La2LuAlO6 (Pm)

This crystal was derived from La3YO6 (Pm; itself made from La2O3 by substitution) by replacing 33.3% of the La by Lu in an ordered pattern, then replacing Y by Al.

How was it computed?
We optimised the atoms and lattice with plane-wave PBEsol in our DFT code, keeping the symmetry. We then ran the hybrid HSE03 (our DFT code) and r2SCAN (our DFT code) on the result.

Computing times, on virtual CPUs of a shared Intel Xeon (Granite Rapids) server
Method | k-points | One run
PBEsol (our DFT code) | 4×7×4 | 2.4 min on 1 CPU
r2SCAN (our DFT code) | 4×7×4 | 1.7 min on 1 CPU
HSE03 (our DFT code) | 3×4×2 | 2.7 min on 2 CPUs
One run is the wall time to compute the 10-atom cell from scratch, at fixed geometry with those k-points, plus any analysis of its bands, orbitals and charges, which differs between methods.

An atom moved by 1.2 Å as the cell relaxed, so its bonds may not be those that it was built with. The cell's proportions changed by 59% as it relaxed.

What does the calculation predict?
Property | PBEsol | HSE03 | r2SCAN
Band gap (eV) | 3.25 | 4.54 | 3.70
Formation energy (eV/atom) | −3.320 | n/a | n/a
Volume per atom (Å³) | 15.70 | n/a | n/a
Harmonic-mean electron mass (m_e) | 0.564 | n/a | 0.612

In PBEsol the gap is indirect; the valence edge is mainly O p. The hybrid HSE06@PBE in the program GPAW has no result, as it didn't converge within the allowed steps. The machine-learned potential MACE-MPA-0 has no result, as it relaxes the crystal to another structure.

Where are the atoms?
{"space_group": "Pm (No. 6)", "abc_angstrom": [5.956, 3.906, 7.139], "angles": [90, 109.06, 90], "sites": [["O", "1b", 0.3042, 0.5, 0.6408], ["O", "1a", 0.1517, 0, 0.3935], ["O", "1b", 0.9103, 0.5, 0.0966], ["O", "1a", 0.9884, 0, 0.7313], ["O", "1b", 0.5942, 0.5, 0.3363], ["O", "1a", 0.5569, 0, 0.8527], ["Al", "1a", 0.2566, 0, 0.6748], ["Lu", "1b", 0.2423, 0.5, 0.3305], ["La", "1a", 0.7295, 0, 0.1937], ["La", "1b", 0.766, 0.5, 0.7498]]}